Relaxed structures from a DFT study of F on Se's site in GeSe (Pnma)

They can include metastable forms and reference structures, such as a clean host or a free molecule. Learned potentials proposed many of the starting structures, and made any amorphous part.

A periodic cell (FGe48Se47, charge +1), relaxed in r2SCAN+rVV10:
96
Lattice="-10.9665 0 9.0978 10.9665 0 9.0978 0 11.3908 9.0978" pbc="T T T"
Se -1.651 0.964 2.279
Ge -1.409 2.856 3.979
F 3.833 0.595 4.099
Ge 1.34 4.778 5.032
Ge 0.644 0.97 5.4
Ge -4.146 0.955 6.236
Se 1.599 2.914 6.769
Se 1.624 6.663 6.751
Se -1.581 0.968 6.924
Se -1.613 4.774 6.852
Ge 4.124 2.853 7.34
Ge -1.316 2.943 8.609
Ge -1.355 6.675 8.556
Se 3.859 4.764 9.029
Se -7.12 0.95 9.064
Se 3.855 1.011 9.087
Se -3.832 2.853 9.123
Se 7.074 2.854 9.108
Se -3.866 6.646 9.152
Ge 1.357 4.794 9.642
Ge -9.625 0.943 9.672
Ge 1.352 1.018 9.653
Ge 1.365 8.599 9.674
Ge -4.117 0.949 10.834
Ge 6.796 0.956 10.815
Ge -4.105 4.742 10.836
Ge 6.814 4.748 10.816
Ge -4.137 8.556 10.84
Se -1.622 0.952 11.413
Se -9.335 2.802 11.429
Se 1.606 2.907 11.36
Se -1.63 4.754 11.433
Se 1.628 6.687 11.352
Se -1.614 8.546 11.404
Se 1.636 10.479 11.39
Ge -6.839 3.116 11.637
Ge 4.11 2.919 11.925
Ge -6.856 6.765 11.874
Ge 4.127 6.718 11.955
Ge 4.161 10.602 12.017
Ge -1.407 2.845 13.139
Ge -1.368 6.657 13.138
Ge -1.373 10.454 13.066
Se -7.108 4.785 13.501
Se 3.86 1.012 13.628
Se 3.862 4.801 13.641
Se -7.116 8.607 13.613
Se -3.921 2.836 13.674
Se 7.083 2.864 13.68
Se 7.095 6.642 13.688
Se -3.878 6.66 13.677
Se 3.867 8.593 13.687
Se -3.86 10.449 13.677
Ge 1.352 0.998 14.206
Ge 1.363 4.783 14.223
Ge 1.367 8.562 14.232
Ge -4.129 0.953 15.393
Ge -4.155 4.751 15.37
Ge 6.837 4.758 15.413
Ge -4.136 8.547 15.397
Ge 6.821 8.543 15.384
Se -1.626 0.958 15.95
Se 1.61 2.887 15.926
Se -1.648 4.745 15.938
Se 9.329 8.558 15.95
Se 1.575 10.455 15.941
Se 1.624 6.65 15.969
Se -1.626 8.537 15.963
Ge -6.843 6.682 16.441
Ge -6.867 10.458 16.441
Ge 4.102 10.548 16.436
Ge 4.107 2.867 16.505
Ge 4.122 6.691 16.527
Ge -1.38 2.854 17.649
Ge -1.376 6.625 17.653
Ge -1.332 10.373 17.718
Ge 9.586 10.452 17.658
Se -7.099 8.57 18.149
Se 3.859 8.631 18.148
Se -3.881 6.649 18.219
Se 7.073 10.448 18.217
Se -3.843 10.456 18.212
Se 3.849 4.714 18.3
Ge 1.336 8.611 18.723
Ge 1.298 4.741 18.826
Ge -4.145 8.55 19.918
Se 1.598 6.706 20.442
Se 1.602 10.501 20.439
Se -1.626 4.752 20.499
Se -1.64 8.543 20.509
Ge 4.11 10.51 21.015
Ge -1.366 6.655 22.217
Ge -1.381 10.44 22.216
Se -3.898 10.451 22.782
Ge 1.341 8.582 23.27
Se 1.599 10.468 24.988

A periodic cell (FGe24Se23, charge +1), relaxed in r2SCAN+rVV10:
48
Lattice="0 -3.7969 -9.0978 0 -11.3908 0 -10.9665 0 -4.5489" pbc="T T T"
Ge -9.755 -10.484 -13.028
Se -9.399 -4.715 -11.472
Se -9.274 -12.419 -11.392
Se -9.374 -8.501 -11.438
Ge -6.73 -11.967 -11.201
Ge -6.862 -8.319 -10.938
Ge -7.035 -4.434 -10.632
Ge -1.36 -12.439 -9.612
Ge -1.323 -8.618 -9.608
Ge -1.327 -4.808 -9.628
Se -7.09 -10.33 -9.337
Se -7.194 -6.526 -9.174
F -7.73 -3.231 -9.218
Se -3.86 -12.46 -9.074
Se -3.794 -8.647 -9.068
Se -3.82 -4.844 -9.07
Ge -9.529 -10.485 -8.663
Ge -9.627 -6.67 -8.518
Ge -9.692 -2.968 -8.499
Ge -4.164 -10.552 -7.404
Ge -4.157 -6.756 -7.385
Ge -4.183 -2.965 -7.398
Se -9.065 -12.415 -7.043
Se -9.222 -8.596 -6.92
Se -1.688 -10.535 -6.752
Se -1.686 -6.716 -6.768
Se -9.228 -4.781 -6.791
Se -1.725 -2.936 -6.749
Ge -6.621 -12.347 -6.254
Ge -6.758 -8.524 -6.238
Ge -6.732 -4.678 -6.15
Ge -1.361 -12.425 -5.071
Ge -1.313 -8.608 -5.09
Ge -1.349 -4.832 -5.084
Se -7.109 -10.462 -4.625
Se -3.811 -12.444 -4.468
Se -3.772 -8.65 -4.494
Se -3.819 -4.844 -4.463
Se -7.145 -2.783 -4.518
Se -7.174 -6.685 -4.447
Ge -9.614 -10.441 -4.09
Ge -9.666 -2.842 -4.068
Ge -4.105 -10.539 -2.782
Ge -4.102 -6.779 -2.828
Ge -4.111 -2.953 -2.771
Se -1.609 -10.525 -2.226
Se -1.659 -6.732 -2.184
Se -1.619 -2.928 -2.202

A periodic cell (FGe48Se47, charge +1), relaxed in r2SCAN+rVV10:
96
Lattice="-10.9665 0 9.0978 10.9665 0 9.0978 0 11.3908 9.0978" pbc="T T T"
Se -1.633 0.981 2.31
Ge -1.378 2.876 4.023
F 3.294 0.549 4.466
Ge 1.397 4.771 5.01
Ge 1.275 0.893 5.099
Ge -4.096 0.977 6.298
Se 1.73 2.841 6.668
Se -1.589 4.779 6.848
Se 1.656 6.649 6.758
Se -1.583 0.979 6.859
Ge 4.211 2.867 7.383
Ge -1.328 2.886 8.556
Ge -1.347 6.669 8.564
Se -7.119 0.944 9.072
Se 3.862 1.011 9.105
Se -3.836 2.874 9.131
Se 7.093 2.885 9.14
Se 3.879 4.774 9.055
Se -3.861 6.659 9.154
Ge 1.371 4.777 9.633
Ge 1.374 8.555 9.626
Ge -9.625 0.973 9.659
Ge 1.349 1.03 9.669
Ge -4.111 0.979 10.847
Ge 6.825 0.976 10.839
Ge -4.084 4.756 10.839
Ge 6.842 4.78 10.852
Ge -4.125 8.57 10.854
Se 1.631 6.674 11.333
Se -1.615 0.979 11.43
Se -9.308 2.822 11.422
Se 1.617 2.918 11.375
Se -1.619 4.761 11.438
Se -1.621 8.565 11.415
Se 1.573 10.447 11.353
Ge -6.787 3.219 11.546
Ge 4.121 2.919 11.941
Ge 4.127 6.709 11.938
Ge -6.836 6.819 11.869
Ge 3.972 10.673 12.184
Ge -1.365 6.674 13.135
Ge -1.364 10.467 13.104
Ge -1.394 2.865 13.154
Se -7.063 4.827 13.46
Se 3.864 4.817 13.645
Se -7.105 8.631 13.63
Se 3.858 1.03 13.657
Se -3.903 2.857 13.707
Se 7.101 2.88 13.688
Se -3.866 6.676 13.684
Se 7.106 6.676 13.695
Se 3.829 8.591 13.678
Se -3.856 10.471 13.692
Ge 1.35 1.006 14.22
Ge 1.369 4.798 14.244
Ge 1.329 8.538 14.294
Ge -4.097 0.983 15.441
Ge -4.142 4.779 15.39
Ge 6.865 4.772 15.406
Ge -4.12 8.571 15.395
Ge 6.836 8.565 15.403
Se 1.626 2.897 15.937
Se 1.606 10.476 15.95
Se -1.601 0.98 15.984
Se -1.639 4.782 15.968
Se 1.655 6.647 16.013
Se -1.613 8.573 15.968
Se 9.337 8.572 15.973
Ge -6.855 10.467 16.439
Ge 4.125 2.865 16.523
Ge -6.813 6.69 16.464
Ge 4.128 10.53 16.48
Ge 4.162 6.715 16.564
Ge -1.367 2.887 17.678
Ge -1.372 6.675 17.673
Ge -1.354 10.467 17.679
Ge 9.598 10.467 17.689
Se -7.093 8.587 18.171
Se 3.868 8.639 18.188
Se -3.856 10.48 18.228
Se 7.089 10.467 18.231
Se 3.831 4.731 18.322
Se -3.87 6.686 18.252
Ge 1.264 4.783 18.844
Ge 1.335 8.634 18.751
Ge -4.133 8.589 19.945
Se -1.61 4.78 20.523
Se 1.606 6.738 20.461
Se -1.639 8.584 20.529
Se 1.619 10.521 20.462
Ge 4.129 10.542 21.043
Ge -1.359 6.686 22.232
Ge -1.382 10.474 22.235
Se -3.898 10.483 22.819
Ge 1.352 8.582 23.288
Se 1.607 10.474 25.003

A periodic cell (FGe24Se23, charge -1), relaxed in r2SCAN+rVV10:
48
Lattice="0 -3.7969 -9.0978 0 -11.3908 0 -10.9665 0 -4.5489" pbc="T T T"
Ge -9.587 -10.532 -13.052
Se -9.502 -4.744 -11.555
Se -9.359 -8.509 -11.479
Se -9.125 -12.384 -11.387
Ge -6.882 -8.25 -10.931
Ge -6.525 -12.132 -10.764
Ge -7.406 -4.181 -10.207
Ge -1.276 -12.343 -9.608
Ge -1.287 -8.513 -9.618
Ge -1.361 -4.73 -9.617
Se -7.06 -10.167 -9.25
F -6.644 -13.188 -9.249
Se -7.293 -6.495 -9.144
Se -3.736 -12.361 -9.004
Se -3.77 -8.572 -9.026
Se -3.836 -4.756 -9.037
Ge -9.52 -3.175 -8.799
Ge -9.484 -10.522 -8.689
Ge -9.721 -6.733 -8.503
Ge -4.125 -6.676 -7.351
Ge -4.123 -10.474 -7.347
Ge -4.167 -2.872 -7.333
Se -9.06 -12.494 -7.166
Se -9.309 -8.645 -6.885
Se -1.657 -6.642 -6.755
Se -9.478 -4.792 -6.849
Se -1.659 -10.457 -6.703
Se -1.677 -2.823 -6.736
Ge -6.995 -4.679 -6.357
Ge -6.703 -12.334 -6.319
Ge -6.829 -8.509 -6.301
Ge -1.32 -8.528 -5.058
Ge -1.174 -4.708 -5.093
Ge -1.332 -12.36 -5.006
Se -7.096 -10.443 -4.623
Se -7.127 -6.587 -4.628
Se -7.225 -2.816 -4.63
Se -3.798 -8.549 -4.483
Se -3.736 -4.733 -4.478
Se -3.829 -12.355 -4.436
Ge -9.568 -10.399 -4.082
Ge -9.693 -2.859 -4.139
Ge -4.191 -10.444 -2.77
Ge -4.138 -6.639 -2.845
Ge -4.151 -2.882 -2.768
Se -1.671 -10.442 -2.198
Se -1.676 -6.64 -2.178
Se -1.654 -2.835 -2.2

A periodic cell (FGe48Se47, charge -1), relaxed in r2SCAN+rVV10:
96
Lattice="-10.9665 0 9.0978 10.9665 0 9.0978 0 11.3908 9.0978" pbc="T T T"
Se -1.646 0.946 2.324
Ge -1.337 2.817 4.051
Ge 1.458 0.6 4.841
Ge 1.423 4.662 4.997
Ge -4.161 0.925 6.298
Se 1.746 2.664 6.526
Se 1.624 6.599 6.751
Se -1.666 0.933 6.88
Se -1.626 4.728 6.865
Ge 4.156 2.813 7.287
Ge -1.375 2.824 8.568
Ge -1.37 6.648 8.554
Se 3.812 0.936 9.013
Se 3.848 4.72 9.02
Se -7.123 0.93 9.067
Se -3.87 6.639 9.129
Se -3.875 2.84 9.153
Se 7.086 2.841 9.164
Ge 1.348 8.492 9.517
Ge 1.327 0.957 9.599
Ge 1.36 4.722 9.572
Ge -9.618 0.981 9.668
Ge -4.132 4.745 10.831
Ge -4.138 8.538 10.84
Ge 6.819 0.939 10.865
Ge -4.187 0.955 10.885
Ge 6.829 4.729 10.876
Se 1.454 10.371 11.231
Se 1.613 2.852 11.308
Se 1.59 6.631 11.261
Se -1.658 0.948 11.434
Se -1.631 4.744 11.399
Se -1.643 8.535 11.388
Se -9.188 2.78 11.457
Ge 4.106 2.874 11.892
Ge 4.066 6.723 11.899
Ge -6.855 6.752 11.865
Ge -6.585 2.957 12.022
Ge 3.577 10.902 12.557
Ge -1.305 2.856 13.102
Ge -1.362 6.655 13.095
Ge -1.268 10.457 13.105
F -6.687 1.892 13.528
Se 3.83 0.97 13.593
Se 3.834 4.776 13.582
Se -7.05 4.908 13.578
Se -7.133 8.602 13.595
Se 7.101 2.826 13.704
Se -3.782 2.876 13.725
Se 7.082 6.637 13.7
Se -3.856 6.654 13.695
Se 3.727 8.565 13.655
Se -3.84 10.443 13.698
Ge 1.334 0.945 14.174
Ge 1.34 4.725 14.186
Ge 1.264 8.429 14.274
Ge -4.137 0.975 15.405
Ge 6.837 4.723 15.401
Ge -4.122 4.766 15.414
Ge 6.801 8.546 15.389
Ge -4.164 8.553 15.382
Se 1.618 2.837 15.871
Se 1.465 10.377 15.919
Se -1.639 0.958 15.982
Se -1.633 4.758 16.01
Se 1.576 6.557 15.97
Se -1.677 8.533 16.01
Se 9.308 8.551 15.952
Ge 4.089 6.628 16.447
Ge 3.955 10.45 16.359
Ge 4.123 2.827 16.474
Ge -6.845 6.655 16.455
Ge -6.86 10.451 16.454
Ge -1.372 2.847 17.7
Ge -1.395 6.655 17.721
Ge -1.403 10.448 17.698
Ge 9.575 10.439 17.674
Se 3.841 8.563 18.105
Se 3.864 4.735 18.175
Se -7.122 8.553 18.161
Se 7.08 10.447 18.24
Se -3.892 6.641 18.287
Se -3.902 10.438 18.285
Ge 1.344 8.536 18.706
Ge 1.386 4.661 18.831
Ge -4.173 8.543 19.996
Se 1.61 6.655 20.432
Se 1.594 10.451 20.4
Se -1.631 4.733 20.536
Se -1.661 8.54 20.542
Ge 4.098 10.48 20.981
Ge -1.378 6.636 22.235
Ge -1.423 10.445 22.238
Se -3.935 10.466 22.79
Ge 1.333 8.527 23.287
Se 1.599 10.445 24.981

A periodic cell (FGe48Se47, charge -1), relaxed in r2SCAN+rVV10:
96
Lattice="-10.9665 0 9.0978 10.9665 0 9.0978 0 11.3908 9.0978" pbc="T T T"
Se -1.625 0.948 2.297
Ge -1.356 2.907 3.934
F 3.363 1.573 4.892
Ge 1.381 4.786 5.129
Ge 0.721 1.046 5.502
Ge -4.12 1.022 6.244
Se 1.625 6.711 6.815
Se -1.642 4.804 6.858
Se -1.592 0.967 6.985
Se 1.516 2.962 6.976
Ge 4.06 2.838 7.352
Ge -1.35 2.968 8.618
Ge -1.375 6.676 8.565
Se -7.155 0.997 9.044
Se 3.856 4.779 9.042
Se 3.859 0.967 9.125
Se 7.099 2.794 9.078
Se -3.853 2.936 9.146
Se -3.875 6.677 9.18
Ge -9.666 0.958 9.654
Ge 1.367 0.965 9.656
Ge 1.351 4.8 9.653
Ge 1.286 8.579 9.69
Ge 6.819 4.797 10.672
Ge 6.835 0.948 10.818
Ge -4.083 1.024 10.826
Ge -4.14 4.789 10.892
Ge -4.14 8.565 10.871
Se -1.585 0.952 11.334
Se 1.626 2.892 11.343
Se 1.728 10.463 11.31
Se -9.301 2.728 11.427
Se 1.623 6.711 11.374
Se -1.636 4.78 11.471
Se -1.617 8.56 11.46
Ge 4.139 2.904 11.877
Ge -6.828 6.567 12.022
Ge 4.12 6.768 11.979
Ge -6.894 2.165 12.364
Ge -1.401 2.817 13.119
Ge -1.378 10.471 13.127
Ge -1.376 6.657 13.189
Se 3.873 0.995 13.58
Se 7.118 2.897 13.642
Se 3.892 4.801 13.607
Se 7.125 6.662 13.606
Se -7.105 8.573 13.631
Se 3.887 8.72 13.643
Se -3.89 2.803 13.683
Se -7.112 4.723 13.718
Se -3.858 10.472 13.722
Se -3.876 6.662 13.755
Ge 1.358 0.998 14.158
Ge 1.38 4.8 14.166
Ge 1.389 8.633 14.19
Ge -4.112 0.889 15.342
Ge 6.827 4.815 15.332
Ge 6.813 8.534 15.294
Ge -4.1 4.755 15.489
Ge -4.104 8.555 15.46
Se -1.616 0.89 15.927
Se 1.643 2.897 15.857
Se -1.576 4.671 15.869
Se 1.645 6.695 15.864
Se 9.318 8.539 15.941
Se -1.615 8.547 16.001
Se 1.569 10.465 15.981
Ge -6.813 6.591 16.351
Ge -6.85 10.56 16.385
Ge 4.137 2.91 16.471
Ge 4.134 6.673 16.49
Ge 4.093 10.494 16.474
Ge -1.355 2.8 17.612
Ge -1.424 6.564 17.649
Ge 9.588 10.413 17.646
Ge -1.484 10.302 17.852
Se -3.883 6.561 18.031
Se -7.148 8.59 18.042
Se 3.866 4.762 18.201
Se 3.823 8.576 18.166
Se 7.082 10.426 18.234
Se -4.018 10.584 18.16
Ge 1.376 4.668 18.844
Ge 1.278 8.519 18.809
Ge -5.21 8.912 19.755
Se -1.624 4.768 20.416
Se -1.702 8.545 20.395
Se 1.637 6.614 20.5
Se 1.619 10.451 20.471
Ge 4.124 10.444 21.001
Ge -6.765 10.702 20.999
Ge -1.307 6.724 22.062
Ge -1.303 10.354 22.063
Se -3.842 10.425 22.705
Ge 1.353 8.573 23.272
Se 1.616 10.487 24.958

A periodic cell (FGe48Se47, charge -1), relaxed in r2SCAN+rVV10:
96
Lattice="-10.9665 0 9.0978 10.9665 0 9.0978 0 11.3908 9.0978" pbc="T T T"
Se -1.623 0.947 2.292
Ge -1.352 2.903 3.927
F 3.401 1.615 4.884
Ge 1.373 4.784 5.134
Ge 0.699 1.038 5.508
Ge -4.118 1.018 6.239
Se 1.639 6.707 6.814
Se -1.633 4.792 6.862
Se -1.591 0.963 6.988
Se 1.522 2.959 6.973
Ge 4.065 2.833 7.352
Ge -1.35 2.96 8.624
Ge -1.368 6.672 8.565
Se -7.146 0.996 9.051
Se 3.863 0.954 9.117
Se 7.104 2.79 9.069
Se -3.853 2.929 9.147
Se 3.859 4.775 9.053
Se -3.867 6.673 9.184
Ge 1.369 0.958 9.647
Ge -9.655 0.946 9.666
Ge 1.351 4.797 9.652
Ge 1.285 8.581 9.706
Ge 6.815 4.792 10.659
Ge 6.836 0.944 10.812
Ge -4.084 1.017 10.829
Ge -4.133 4.784 10.891
Ge -4.135 8.564 10.869
Se -1.583 0.947 11.326
Se 1.632 2.882 11.334
Se 1.749 10.459 11.324
Se -9.314 2.733 11.428
Se 1.622 6.704 11.38
Se -1.629 4.771 11.47
Se -1.608 8.557 11.457
Ge 4.142 2.894 11.875
Ge -6.832 6.565 11.994
Ge 4.121 6.747 11.973
Ge -6.894 2.253 12.363
Ge -1.399 2.808 13.116
Ge -1.369 10.471 13.12
Ge -1.372 6.651 13.186
Se 3.876 0.984 13.58
Se 7.121 2.889 13.639
Se 3.895 4.786 13.606
Se 7.134 6.655 13.605
Se -7.102 8.56 13.618
Se 3.896 8.689 13.647
Se -3.892 2.797 13.672
Se -7.116 4.72 13.699
Se -3.847 10.465 13.722
Se -3.869 6.656 13.756
Ge 1.365 0.983 14.158
Ge 1.383 4.787 14.166
Ge 1.396 8.623 14.185
Ge -4.114 0.883 15.327
Ge 6.835 4.808 15.332
Ge 6.819 8.529 15.29
Ge -4.1 4.752 15.491
Ge -4.101 8.548 15.459
Se -1.616 0.878 15.919
Se 1.644 2.884 15.856
Se -1.576 4.658 15.86
Se 1.649 6.683 15.862
Se 9.326 8.532 15.938
Se -1.612 8.539 15.995
Se 1.573 10.46 15.973
Ge -6.8 6.596 16.378
Ge -6.844 10.558 16.396
Ge 4.137 2.9 16.473
Ge 4.138 6.663 16.492
Ge 4.099 10.485 16.461
Ge -1.35 2.788 17.602
Ge -1.418 6.553 17.635
Ge 9.591 10.406 17.643
Ge -1.487 10.287 17.858
Se -3.879 6.551 18.014
Se -7.148 8.588 18.054
Se 3.861 4.754 18.2
Se 3.823 8.572 18.16
Se 7.085 10.422 18.23
Se -4.018 10.579 18.159
Ge 1.368 4.665 18.838
Ge 1.277 8.516 18.799
Ge -5.213 8.914 19.765
Se -1.627 4.762 20.406
Se -1.689 8.54 20.383
Se 1.634 6.612 20.491
Se 1.624 10.445 20.462
Ge 4.129 10.438 20.997
Ge -6.735 10.706 21.043
Ge -1.289 10.349 22.05
Ge -1.299 6.715 22.054
Se -3.83 10.416 22.699
Ge 1.358 8.567 23.273
Se 1.623 10.476 24.962

A periodic cell (FGe24Se23, atomic moments summing to 0.5 μB), relaxed in r2SCAN+rVV10:
48
Lattice="0 -3.7969 -9.0978 0 -11.3908 0 -10.9665 0 -4.5489" pbc="T T T"
Ge -9.589 -10.413 -13.074
Ge -9.593 -6.587 -13.068
Se -9.248 -12.328 -11.419
Se -9.276 -8.479 -11.397
Se -9.346 -4.637 -11.414
Ge -6.74 -12.187 -10.954
Ge -6.806 -8.38 -10.751
Ge -7.04 -4.184 -10.451
Ge -1.331 -12.371 -9.566
Ge -1.288 -4.729 -9.573
Ge -1.303 -8.607 -9.537
Se -7.103 -10.387 -9.172
Se -7.183 -6.472 -9.093
Se -3.814 -12.397 -9.026
Se -3.797 -8.586 -9.025
Se -3.785 -4.801 -9.035
F -7.897 -3.244 -9.026
Ge -9.556 -10.432 -8.601
Ge -9.625 -6.622 -8.507
Ge -10.071 -2.904 -8.311
Ge -4.156 -10.499 -7.357
Ge -4.14 -6.697 -7.343
Ge -4.144 -2.915 -7.346
Se -9.265 -12.331 -6.907
Se -9.259 -8.533 -6.883
Se -1.662 -10.473 -6.72
Se -1.656 -6.663 -6.734
Se -9.412 -4.752 -6.733
Se -1.66 -2.868 -6.732
Ge -6.799 -12.338 -6.286
Ge -6.777 -8.46 -6.28
Ge -6.891 -4.631 -6.275
Ge -1.308 -12.361 -5.059
Ge -1.301 -4.768 -5.07
Ge -1.307 -8.554 -5.049
Se -7.106 -10.412 -4.632
Se -3.768 -12.391 -4.464
Se -3.772 -8.59 -4.459
Se -7.08 -6.58 -4.549
Se -3.765 -4.786 -4.463
Se -7.138 -2.757 -4.522
Ge -9.594 -10.388 -4.051
Ge -4.106 -10.497 -2.764
Ge -4.159 -6.713 -2.789
Ge -4.078 -2.907 -2.798
Se -1.618 -10.462 -2.176
Se -1.673 -6.679 -2.136
Se -1.577 -2.876 -2.143

A periodic cell (FGe48Se47, atomic moments summing to 0.5 μB), relaxed in r2SCAN+rVV10:
96
Lattice="-10.9665 0 9.0978 10.9665 0 9.0978 0 11.3908 9.0978" pbc="T T T"
Se -1.657 0.964 2.308
Ge -1.387 2.864 4.007
F 3.141 0.436 4.689
Ge 1.382 4.738 5.082
Ge 0.978 0.869 5.338
Ge -4.121 0.96 6.283
Se 1.629 2.847 6.809
Se 1.621 6.652 6.795
Se -1.586 0.97 6.891
Se -1.622 4.766 6.864
Ge 4.137 2.838 7.381
Ge -1.35 2.903 8.598
Ge -1.389 6.663 8.576
Se -7.122 0.986 9.058
Se 3.849 0.976 9.129
Se -3.859 2.846 9.127
Se 7.08 2.865 9.147
Se 3.86 4.761 9.06
Se -3.896 6.648 9.13
Ge -9.626 1.018 9.65
Ge 1.377 8.602 9.648
Ge 1.347 0.991 9.678
Ge 1.348 4.789 9.657
Ge -4.107 0.958 10.849
Ge 6.8 0.96 10.847
Ge -4.192 4.726 10.84
Ge -4.157 8.542 10.833
Ge 6.819 4.761 10.855
Se 1.57 10.52 11.347
Se -1.606 0.966 11.422
Se -9.271 2.861 11.377
Se 1.6 2.901 11.375
Se -1.651 4.744 11.424
Se 1.618 6.7 11.352
Se -1.64 8.539 11.41
Ge -6.764 2.831 11.891
Ge 4.111 2.907 11.923
Ge -6.837 6.628 11.948
Ge 4.116 6.764 11.956
Ge 3.923 10.916 12.289
Ge -1.378 2.864 13.133
Ge -1.375 6.641 13.122
Ge -1.386 10.44 13.093
Se 3.861 0.987 13.616
Se -7.083 4.711 13.623
Se 3.859 4.812 13.625
Se -7.111 8.561 13.625
Se -3.89 2.849 13.709
Se 7.089 2.863 13.693
Se -3.884 6.655 13.696
Se 7.087 6.657 13.702
Se 3.83 8.654 13.67
Se -3.881 10.451 13.694
Ge 1.355 0.976 14.188
Ge 1.353 4.779 14.178
Ge 1.34 8.568 14.231
Ge -4.117 0.967 15.43
Ge -4.147 4.761 15.401
Ge 6.83 4.761 15.411
Ge -4.15 8.549 15.407
Ge 6.809 8.558 15.406
Se 1.612 2.881 15.881
Se 1.583 6.656 15.909
Se -1.62 0.967 15.985
Se -1.636 4.758 15.972
Se -1.641 8.545 15.971
Se 9.322 8.562 15.968
Se 1.528 10.4 16.053
Ge 4.095 6.673 16.443
Ge 4.114 2.883 16.45
Ge -6.844 6.683 16.472
Ge -6.858 10.48 16.462
Ge 4.066 10.486 16.491
Ge -1.37 2.87 17.686
Ge -1.363 6.647 17.677
Ge -1.348 10.418 17.692
Ge 9.583 10.451 17.685
Se 3.854 4.773 18.156
Se -7.09 8.595 18.19
Se 3.85 8.569 18.169
Se -3.855 10.457 18.226
Se 7.067 10.458 18.235
Se -3.875 6.665 18.259
Ge 1.355 4.759 18.767
Ge 1.348 8.547 18.776
Ge -4.144 8.567 19.951
Se -1.631 4.764 20.519
Se 1.621 6.641 20.484
Se -1.647 8.56 20.542
Se 1.596 10.463 20.462
Ge 4.107 10.466 21.016
Ge -1.374 6.659 22.238
Ge -1.39 10.464 22.238
Se -3.903 10.476 22.805
Ge 1.356 8.559 23.293
Se 1.607 10.464 24.993

A periodic cell (FGe24Se23, charge -1), relaxed in r2SCAN+rVV10:
48
Lattice="0 -3.7969 -9.0978 0 -11.3908 0 -10.9665 0 -4.5489" pbc="T T T"
Ge -9.54 -6.569 -13.044
Se -9.528 -12.248 -11.638
Se -9.273 -8.553 -11.476
Se -9.046 -4.655 -11.348
Ge -6.823 -8.703 -10.844
Ge -6.485 -4.837 -10.699
Ge -7.422 -12.783 -10.27
Ge -1.384 -12.383 -9.587
Ge -1.33 -8.6 -9.598
Se -7.071 -6.809 -9.177
F -6.636 -3.755 -9.208
Se -7.3 -10.507 -9.119
Se -3.856 -12.42 -9.033
Se -3.8 -8.618 -9.008
Se -3.725 -4.832 -8.998
Ge -9.497 -2.487 -8.857
Ge -9.541 -6.516 -8.683
Ge -9.73 -10.319 -8.478
Ge -4.166 -10.534 -7.333
Ge -4.098 -6.724 -7.327
Ge -4.134 -2.936 -7.333
Se -9.174 -4.51 -7.191
Se -9.447 -12.282 -6.861
Se -9.351 -8.378 -6.853
Se -1.69 -10.47 -6.746
Se -1.618 -6.689 -6.716
Se -1.658 -2.897 -6.731
Ge -6.778 -4.663 -6.371
Ge -6.964 -12.258 -6.347
Ge -6.875 -8.484 -6.342
Ge -1.231 -12.381 -5.062
Ge -1.354 -8.595 -5.036
Ge -1.275 -4.766 -5.032
Se -7.181 -10.384 -4.648
Se -7.113 -6.59 -4.648
Se -7.127 -2.791 -4.645
Se -3.75 -12.438 -4.478
Se -3.833 -8.616 -4.469
Se -3.768 -4.843 -4.48
Ge -9.594 -6.568 -4.202
Ge -9.633 -10.493 -4.037
Ge -4.19 -10.549 -2.814
Ge -4.158 -6.724 -2.776
Ge -4.124 -2.948 -2.818
Se -1.709 -10.476 -2.177
Se -1.669 -6.699 -2.185
Se -1.657 -2.916 -2.196
Ge -1.256 -1.008 -0.538

A periodic cell (FGe24Se23, charge +1), relaxed in HSE06:
48
Lattice="0 -3.7969 -9.0978 0 -11.3908 0 -10.9665 0 -4.5489" pbc="T T T"
Ge -9.615 -6.603 -13.033
Se -9.298 -12.345 -11.443
Se -9.244 -8.523 -11.395
Se -9.285 -4.638 -11.416
Ge -6.81 -12.346 -10.953
Ge -6.821 -4.559 -10.927
Ge -6.78 -8.434 -10.768
F -7.078 -14.204 -9.964
Ge -1.343 -12.374 -9.599
Ge -1.271 -4.689 -9.563
Ge -1.286 -8.665 -9.519
Se -7.088 -10.477 -9.183
Se -7.163 -6.464 -9.156
Se -3.823 -12.409 -9.066
Se -3.783 -8.588 -9.054
Se -3.753 -4.804 -9.071
Ge -9.543 -10.435 -8.603
Ge -9.607 -6.607 -8.567
Ge -10.356 -2.846 -8.173
Ge -4.172 -10.505 -7.404
Ge -4.114 -6.699 -7.381
Ge -4.115 -2.918 -7.388
Se -9.294 -12.302 -6.869
Se -9.194 -8.515 -6.932
Se -1.674 -10.479 -6.773
Se -1.633 -6.681 -6.759
Se -9.376 -4.755 -6.795
Se -1.663 -2.879 -6.767
Ge -6.813 -12.33 -6.252
Ge -6.741 -8.469 -6.29
Ge -6.86 -4.637 -6.244
Ge -1.353 -12.352 -5.112
Ge -1.283 -8.583 -5.081
Ge -1.327 -4.782 -5.104
Se -7.129 -10.396 -4.631
Se -7.054 -6.584 -4.577
Se -3.789 -12.407 -4.491
Se -3.744 -8.593 -4.49
Se -3.765 -4.806 -4.489
Se -7.151 -2.781 -4.515
Ge -9.61 -10.41 -4.08
Ge -9.548 -6.614 -4.003
Ge -4.081 -10.494 -2.809
Ge -4.099 -6.722 -2.806
Ge -4.085 -2.923 -2.845
Se -1.62 -10.466 -2.206
Se -1.642 -6.682 -2.174
Se -1.573 -2.89 -2.098
